Relaxed structures: LaLuO3

In LaLuO3, every Lu atom was replaced by Sc, Ti, Fe or Y. Each began in the structure of LaLuO3, and the atoms and the lattice relaxed within its symmetry.

LaScO3 (Pnma), relaxed in LDA (VASP):
{"group": "Pnma", "cell": {"a": 5.722, "b": 7.973, "c": 5.603}, "sites": [["La", "4c", 0.0463, 0.25, 0.9885], ["O", "4c", 0.033, 0.75, 0.5995], ["O", "8d", 0.2039, 0.553, 0.204], ["Sc", "4b", 0, 0, 0.5]]}

LaTiO3 (Pnma), relaxed in LDA (VASP):
{"group": "Pnma", "cell": {"a": 5.524, "b": 7.774, "c": 5.472}, "sites": [["La", "4c", 0.0384, 0.25, 0.9947], ["O", "4c", 0.0085, 0.75, 0.5605], ["O", "8d", 0.2131, 0.5326, 0.212], ["Ti", "4b", 0, 0, 0.5]]}

LaFeO3 (Imma), spin-polarized, unstable to distortion according to a learned potential, relaxed in LDA (VASP):
{"group": "Imma", "cell": {"a": 5.321, "b": 7.521, "c": 5.386}, "sites": [["Fe", "4b", 0, 0, 0.5], ["La", "4e", 0, 0.25, 0.9982], ["O", "4e", 0, 0.25, 0.4494], ["O", "8g", 0.25, 0.0264, 0.75]]}

LaYO3 (Pnma), relaxed in LDA (VASP):
{"group": "Pnma", "cell": {"a": 6.002, "b": 8.384, "c": 5.801}, "sites": [["La", "4c", 0.0517, 0.25, 0.9825], ["O", "4c", 0.0602, 0.75, 0.6314], ["O", "8d", 0.1959, 0.5708, 0.1944], ["Y", "4b", 0, 0, 0.5]]}

LaTiO3 (Pnma), held on the lattice of LaLuO3, relaxed in LDA (VASP):
{"group": "Pnma", "cell": {"a": 5.897, "b": 8.202, "c": 5.721}, "sites": [["La", "4c", 0.0638, 0.25, 0.987], ["O", "4c", 0.0233, 0.75, 0.5722], ["O", "8d", 0.2154, 0.54, 0.2135], ["Ti", "4b", 0, 0, 0.5]]}
